Relaxed structures: BaGa5

The outermost plane of Ga on both faces of a (10-10) film of BaGa5 was replaced by Al, Pt or Au. The film has 12 atoms in its cell. They relaxed, at the in-plane lattice that an earlier step gave it.

A (10-10) film of BaGa5, about 8 Å thick, relaxed in PBEsol:
12
Lattice="4.5553 0 0 0 7.2429 0 0 0 19.5758" pbc="T T F"
Ga 0 2.358 6.604
Ga 0 4.885 6.604
Ba 2.278 0 7.697
Ga 2.278 3.621 7.833
Ga 0 2.252 9.198
Ga 0 4.991 9.198
Ga 2.278 2.252 10.377
Ga 2.278 4.991 10.377
Ga 0 3.621 11.743
Ba 0 0 11.879
Ga 2.278 2.358 12.972
Ga 2.278 4.885 12.972

A (10-10) film of BaGa5, about 8 Å thick, relaxed in r2SCAN:
12
Lattice="4.5553 0 0 0 7.2429 0 0 0 19.5758" pbc="T T F"
Ga 0 2.372 6.602
Ga 0 4.871 6.602
Ba 2.278 0 7.635
Ga 2.278 3.621 7.839
Ga 0 2.251 9.201
Ga 0 4.992 9.201
Ga 2.278 2.251 10.375
Ga 2.278 4.992 10.375
Ga 0 3.621 11.737
Ba 0 0 11.941
Ga 2.278 2.372 12.973
Ga 2.278 4.871 12.973

A (10-10) film of BaGa5, about 8 Å thick, with Al for the outermost Ga, relaxed in PBEsol:
12
Lattice="4.5553 0 0 0 7.2429 0 0 0 19.3692" pbc="T T F"
Al 0 2.329 6.49
Al 0 4.914 6.49
Ga 2.278 3.621 7.641
Ba 2.278 0 7.685
Ga 0 2.274 9.091
Ga 0 4.968 9.091
Ga 2.278 2.274 10.278
Ga 2.278 4.968 10.278
Ba 0 0 11.684
Ga 0 3.621 11.728
Al 2.278 2.329 12.879
Al 2.278 4.914 12.879

A (10-10) film of BaGa5, about 8 Å thick, with Al for the outermost Ga, relaxed in r2SCAN:
12
Lattice="4.5553 0 0 0 7.2429 0 0 0 19.3692" pbc="T T F"
Al 0 2.342 6.487
Al 0 4.901 6.487
Ga 2.278 3.621 7.616
Ba 2.278 0 7.65
Ga 0 2.281 9.089
Ga 0 4.962 9.089
Ga 2.278 2.281 10.28
Ga 2.278 4.962 10.28
Ba 0 0 11.719
Ga 0 3.621 11.753
Al 2.278 2.342 12.883
Al 2.278 4.901 12.883

A (10-10) film of BaGa5, about 8 Å thick, with Pt for the outermost Ga, relaxed in PBEsol:
12
Lattice="4.5553 0 0 0 7.2429 0 0 0 19.3692" pbc="T T F"
Ba 2.278 0 6.665
Ga 2.278 3.621 6.816
Pt 0 2.331 6.953
Pt 0 4.912 6.953
Ga 0 1.399 9.13
Ga 0 5.844 9.13
Ga 2.278 1.399 10.24
Ga 2.278 5.844 10.24
Pt 2.278 2.331 12.417
Pt 2.278 4.912 12.417
Ga 0 3.621 12.553
Ba 0 0 12.704

A (10-10) film of BaGa5, about 8 Å thick, with Pt for the outermost Ga, relaxed in r2SCAN:
12
Lattice="4.5553 0 0 0 7.2429 0 0 0 19.3692" pbc="T T F"
Ba 2.278 0 6.591
Ga 2.278 3.621 6.734
Pt 0 2.33 6.933
Pt 0 4.913 6.933
Ga 0 1.413 9.121
Ga 0 5.83 9.121
Ga 2.278 1.413 10.248
Ga 2.278 5.83 10.248
Pt 2.278 2.33 12.436
Pt 2.278 4.913 12.436
Ga 0 3.621 12.635
Ba 0 0 12.778

A (10-10) film of BaGa5, about 8 Å thick, with Au for the outermost Ga, relaxed in PBEsol:
12
Lattice="4.5553 0 0 0 7.2429 0 0 0 19.3692" pbc="T T F"
Au 0 2.238 6.699
Ga 2.278 3.621 6.717
Au 0 5.005 6.699
Ba 2.278 0 7.448
Ga 0 2.273 9.219
Ga 0 4.97 9.219
Ga 2.278 2.273 10.15
Ga 2.278 4.97 10.15
Ba 0 0 11.921
Au 2.278 2.238 12.67
Ga 0 3.621 12.652
Au 2.278 5.005 12.67

A (10-10) film of BaGa5, about 8 Å thick, with Au for the outermost Ga, relaxed in r2SCAN:
12
Lattice="4.5553 0 0 0 7.2429 0 0 0 19.3692" pbc="T T F"
Ga 2.278 3.621 6.358
Au 0 2.244 6.653
Au 0 4.999 6.653
Ba 2.278 0 7.434
Ga 0 2.293 9.191
Ga 0 4.95 9.191
Ga 2.278 2.293 10.178
Ga 2.278 4.95 10.178
Ba 0 0 11.936
Au 2.278 2.244 12.716
Au 2.278 4.999 12.716
Ga 0 3.621 13.011
